Computed properties of TiZnGa (P-6m2)

The starting structure is a calculated one from the Alexandria database (agm001259550).

The geometry is from r2SCAN (our DFT code, 500 eV cutoff) under symmetry constraints. Values from the hybrid HSE06 (our DFT code) follow a separate relaxation.

Computing times, on virtual CPUs of a shared AMD EPYC server
Method | k-points | One run
r2SCAN (our DFT code) | 11×11×14 | 32 s on 1 CPU
MS2 (GPAW) | 11×11×14 | not given
HSE06 (our DFT code) | 9×9×11 | 25 s on 4 CPUs
HSEsol (our DFT code) | 9×9×11 | 22 s on 4 CPUs
RPA@r2SCAN (VASP) | n/a | not given
PBEsol+DMFT (w2dynamics) | 22×18×18 | not given
One run is the wall time to compute the 3-atom cell from scratch, at fixed geometry with those k-points, plus any analysis of its bands, orbitals and charges, which differs between methods. The RPA's time for a cell covers about twenty starts of its program, on the primitive cell and several k-meshes, which count as one run. DMFT's k-points and times are for primitive cells, which can have fewer atoms, and one run covers its bands and all the iterations of its loop.

The plasma energy is the unscreened one, from the bands' slopes on the Fermi surface, which was sampled on a fine grid of its own, and not on the k-mesh. It is not the plasmon's energy, which is shifted by transitions between bands. Among metals that have been measured, Drude fits to optical data mostly come within 10% of such values for simple and noble metals. They are up to about 40% lower for transition metals and their compounds, and lower still for strongly correlated ones. The mean over directions is a root mean square, and can be far from the value in any one direction: here the values in the basal plane and along c differ by a factor of up to 2.4. The resistivity is only the part that phonons cause in a perfect, ordered crystal, by the Boltzmann equation with harmonic phonons and no thermal expansion. In tests, half of 74 compounds measured 1.1 to 2 times r2SCAN's value, or 1.2 to 2.1 times PBEsol's, in part from their defects. A quarter measured more, carbides often several times as much, and a few about a third less than was computed. The mean over directions is the inverse of the mean conductivity, and is near a polycrystal's value. HSE06 tends to make a metal's bands too wide and its moments too large, so a GGA is often nearer to measurement.

data_TiZnGa
_symmetry_space_group_name_H-M 'P-6m2'
_symmetry_Int_Tables_number 187
_cell_length_a 4.2
_cell_length_b 4.2
_cell_length_c 2.956
_cell_angle_alpha 90
_cell_angle_beta 90
_cell_angle_gamma 120
loop_
_atom_site_label
_atom_site_fract_x
_atom_site_fract_y
_atom_site_fract_z
Ti1 0 0 0
Zn1 0.3333 0.6667 0.5
Ga1 0.6667 0.3333 0.5

Method | Formation energy (eV/atom) | Volume per atom (Å³) | Resistivity from phonons at 300 K (mean over directions), in μΩ cm | Drude plasma energy (mean over directions), in eV
r2SCAN | −0.388 | 15.05 | 32.6 | 3.33
HSE06 | −0.352 | 15.18 | n/a | n/a

It has no band gap in r2SCAN, and the states at the Fermi level are mainly Ti d. It has none in HSE06 or HSEsol either. Dynamical mean-field theory (PBEsol+DMFT in w2dynamics; U = 3.7 eV and J = 0.57 eV on Ti d) describes the paramagnet at 600 K. Such results depend on U and J. The paramagnet is a Fermi liquid. It has a mass enhancement of 1.2 and no large unscreened d moment.

At 0 K, r2SCAN finds no imaginary vibration in a supercell of 192 atoms. The RPA's numerical error is about 5 meV per atom in a crystal with a clear gap and 15 in one without, or at times three times that, so it doesn't resolve smaller differences. In RPA@r2SCAN (VASP), at the r2SCAN geometry, this crystal's formation energy from the elements is −0.351 eV/atom.